Relaxed structures: BaPtN

In BaPtN, one Pt atom in 8 was replaced by Au or Pb. All runs used one cell of 24 atoms, in which the atoms and the lattice relaxed.

BaPtN (P42/mmc), relaxed in GAM (VASP):
{"group": "P4_2/mmc", "cell": {"a": 3.892, "c": 8.676}, "sites": [["Ba", "2e", 0, 0, 0.25], ["N", "2c", 0, 0.5, 0], ["Pt", "2b", 0.5, 0.5, 0]]}

BaPtN (P42/mmc), relaxed in HSE06 (our DFT code):
{"group": "P4_2/mmc", "cell": {"a": 3.837, "c": 8.495}, "sites": [["Ba", "2e", 0, 0, 0.25], ["N", "2c", 0, 0.5, 0], ["Pt", "2b", 0.5, 0.5, 0]]}

BaPtN (P42/mmc), relaxed in HSEsol (our DFT code):
{"group": "P4_2/mmc", "cell": {"a": 3.805, "c": 8.4}, "sites": [["Ba", "2e", 0, 0, 0.25], ["N", "2c", 0, 0.5, 0], ["Pt", "2b", 0.5, 0.5, 0]]}

BaPtN (P42/mmc), relaxed in WC (SIESTA):
{"group": "P4_2/mmc", "cell": {"a": 3.846, "c": 8.285}, "sites": [["Ba", "2e", 0, 0, 0.25], ["N", "2c", 0, 0.5, 0], ["Pt", "2b", 0.5, 0.5, 0]]}

Au substituting for Pt in BaPtN (P42/mmc), 1 in 8, relaxed in r2SCAN (our DFT code):
{"group": "Immm", "cell": {"a": 7.701, "b": 7.81, "c": 16.869}, "sites": [["Au", "2b", 0, 0.5, 0.5], ["Ba", "16o", 0.2491, 0.2531, 0.125], ["N", "4g", 0, 0.25, 0], ["N", "4h", 0, 0.2478, 0.5], ["N", "8m", 0.2499, 0, 0.2488], ["Pt", "2a", 0, 0, 0], ["Pt", "2c", 0, 0, 0.5], ["Pt", "2d", 0, 0.5, 0], ["Pt", "4i", 0, 0, 0.2489], ["Pt", "4j", 0, 0.5, 0.2519]]}

Au substituting for Pt in BaPtN (P42/mmc), 1 in 8, relaxed in PBEsol (our DFT code):
{"group": "Immm", "cell": {"a": 7.637, "b": 7.726, "c": 16.68}, "sites": [["Au", "2b", 0, 0.5, 0.5], ["Ba", "16o", 0.249, 0.2529, 0.1252], ["N", "4g", 0, 0.25, 0], ["N", "4h", 0, 0.2477, 0.5], ["N", "8m", 0.2499, 0, 0.2489], ["Pt", "2a", 0, 0, 0], ["Pt", "2c", 0, 0, 0.5], ["Pt", "2d", 0, 0.5, 0], ["Pt", "4i", 0, 0, 0.2492], ["Pt", "4j", 0, 0.5, 0.2516]]}

Au substituting for Pt in BaPtN (P42/mmc), 1 in 8, relaxed in GAM (VASP):
{"group": "Immm", "cell": {"a": 7.768, "b": 7.926, "c": 17.232}, "sites": [["Au", "2d", 0, 0.5, 0], ["Ba", "16o", 0.2489, 0.2531, 0.3752], ["N", "4g", 0, 0.2463, 0], ["N", "4h", 0, 0.2499, 0.5], ["N", "8m", 0.2498, 0, 0.2512], ["Pt", "2a", 0, 0, 0], ["Pt", "2b", 0, 0.5, 0.5], ["Pt", "2c", 0, 0, 0.5], ["Pt", "4i", 0, 0, 0.2509], ["Pt", "4j", 0, 0.5, 0.2483]]}

Au substituting for Pt in BaPtN (P42/mmc), 1 in 8, relaxed in HSE06 (our DFT code):
{"group": "Immm", "cell": {"a": 7.667, "b": 7.787, "c": 16.873}, "sites": [["Au", "2d", 0, 0.5, 0], ["Ba", "16o", 0.2492, 0.2532, 0.375], ["N", "4g", 0, 0.2478, 0], ["N", "4h", 0, 0.25, 0.5], ["N", "8m", 0.2499, 0, 0.2513], ["Pt", "2a", 0, 0, 0], ["Pt", "2b", 0, 0.5, 0.5], ["Pt", "2c", 0, 0, 0.5], ["Pt", "4i", 0, 0, 0.2512], ["Pt", "4j", 0, 0.5, 0.2482]]}

Au substituting for Pt in BaPtN (P42/mmc), 1 in 8, relaxed in HSEsol (our DFT code):
{"group": "Immm", "cell": {"a": 7.606, "b": 7.715, "c": 16.685}, "sites": [["Au", "2b", 0, 0.5, 0.5], ["Ba", "16o", 0.2493, 0.2533, 0.1251], ["N", "4g", 0, 0.25, 0], ["N", "4h", 0, 0.2479, 0.5], ["N", "8m", 0.2499, 0, 0.2486], ["Pt", "2a", 0, 0, 0], ["Pt", "2c", 0, 0, 0.5], ["Pt", "2d", 0, 0.5, 0], ["Pt", "4i", 0, 0, 0.2487], ["Pt", "4j", 0, 0.5, 0.2519]]}

Au substituting for Pt in BaPtN (P42/mmc), 1 in 8, relaxed in WC (SIESTA):
{"group": "Immm", "cell": {"a": 7.684, "b": 7.798, "c": 16.452}, "sites": [["Au", "2b", 0, 0.5, 0.5], ["Ba", "16o", 0.2492, 0.2533, 0.1251], ["N", "4g", 0, 0.2499, 0], ["N", "4h", 0, 0.2471, 0.5], ["N", "8m", 0.2499, 0, 0.2486], ["Pt", "2a", 0, 0, 0], ["Pt", "2c", 0, 0, 0.5], ["Pt", "2d", 0, 0.5, 0], ["Pt", "4i", 0, 0, 0.2487], ["Pt", "4j", 0, 0.5, 0.252]]}

Pb substituting for Pt in BaPtN (P42/mmc), 1 in 8, relaxed in r2SCAN (our DFT code):
{"group": "Immm", "cell": {"a": 7.62, "b": 8.297, "c": 16.62}, "sites": [["Ba", "16o", 0.2452, 0.2566, 0.3766], ["N", "4g", 0, 0.2245, 0], ["N", "4h", 0, 0.2504, 0.5], ["N", "8m", 0.2496, 0, 0.2526], ["Pb", "2d", 0, 0.5, 0], ["Pt", "2a", 0, 0, 0], ["Pt", "2b", 0, 0.5, 0.5], ["Pt", "2c", 0, 0, 0.5], ["Pt", "4i", 0, 0, 0.2524], ["Pt", "4j", 0, 0.5, 0.2464]]}

Pb substituting for Pt in BaPtN (P42/mmc), 1 in 8, relaxed in PBEsol (our DFT code):
{"group": "Immm", "cell": {"a": 7.57, "b": 8.214, "c": 16.331}, "sites": [["Ba", "16o", 0.2454, 0.2574, 0.1238], ["N", "4g", 0, 0.2502, 0], ["N", "4h", 0, 0.2258, 0.5], ["N", "8m", 0.2496, 0, 0.2467], ["Pb", "2b", 0, 0.5, 0.5], ["Pt", "2a", 0, 0, 0], ["Pt", "2c", 0, 0, 0.5], ["Pt", "2d", 0, 0.5, 0], ["Pt", "4i", 0, 0, 0.2468], ["Pt", "4j", 0, 0.5, 0.2546]]}

Pb substituting for Pt in BaPtN (P42/mmc), 1 in 8, relaxed in GAM (VASP):
{"group": "Immm", "cell": {"a": 7.658, "b": 8.479, "c": 17.028}, "sites": [["Ba", "16o", 0.2448, 0.2565, 0.1225], ["N", "4g", 0, 0.251, 0], ["N", "4h", 0, 0.2201, 0.5], ["N", "8m", 0.2494, 0, 0.2475], ["Pb", "2b", 0, 0.5, 0.5], ["Pt", "2a", 0, 0, 0], ["Pt", "2c", 0, 0, 0.5], ["Pt", "2d", 0, 0.5, 0], ["Pt", "4i", 0, 0, 0.2476], ["Pt", "4j", 0, 0.5, 0.2533]]}

Pb substituting for Pt in BaPtN (P42/mmc), 1 in 8, relaxed in HSE06 (our DFT code):
{"group": "Immm", "cell": {"a": 7.56, "b": 8.311, "c": 16.602}, "sites": [["Ba", "16o", 0.2441, 0.2575, 0.1219], ["N", "4g", 0, 0.2503, 0], ["N", "4h", 0, 0.225, 0.5], ["N", "8m", 0.2495, 0, 0.2467], ["Pb", "2b", 0, 0.5, 0.5], ["Pt", "2a", 0, 0, 0], ["Pt", "2c", 0, 0, 0.5], ["Pt", "2d", 0, 0.5, 0], ["Pt", "4i", 0, 0, 0.2471], ["Pt", "4j", 0, 0.5, 0.2545]]}

Pb substituting for Pt in BaPtN (P42/mmc), 1 in 8, relaxed in HSEsol (our DFT code):
{"group": "Immm", "cell": {"a": 7.51, "b": 8.227, "c": 16.374}, "sites": [["Ba", "16o", 0.2443, 0.2579, 0.1225], ["N", "4g", 0, 0.2502, 0], ["N", "4h", 0, 0.226, 0.5], ["N", "8m", 0.2495, 0, 0.2463], ["Pb", "2b", 0, 0.5, 0.5], ["Pt", "2a", 0, 0, 0], ["Pt", "2c", 0, 0, 0.5], ["Pt", "2d", 0, 0.5, 0], ["Pt", "4i", 0, 0, 0.2467], ["Pt", "4j", 0, 0.5, 0.2551]]}

Pb substituting for Pt in BaPtN (P42/mmc), 1 in 8, relaxed in WC (SIESTA):
{"group": "Immm", "cell": {"a": 7.624, "b": 8.258, "c": 16.191}, "sites": [["Ba", "16o", 0.2452, 0.2576, 0.1247], ["N", "4g", 0, 0.2503, 0], ["N", "4h", 0, 0.2252, 0.5], ["N", "8m", 0.2495, 0, 0.2467], ["Pb", "2b", 0, 0.5, 0.5], ["Pt", "2a", 0, 0, 0], ["Pt", "2c", 0, 0, 0.5], ["Pt", "2d", 0, 0.5, 0], ["Pt", "4i", 0, 0, 0.2469], ["Pt", "4j", 0, 0.5, 0.2546]]}
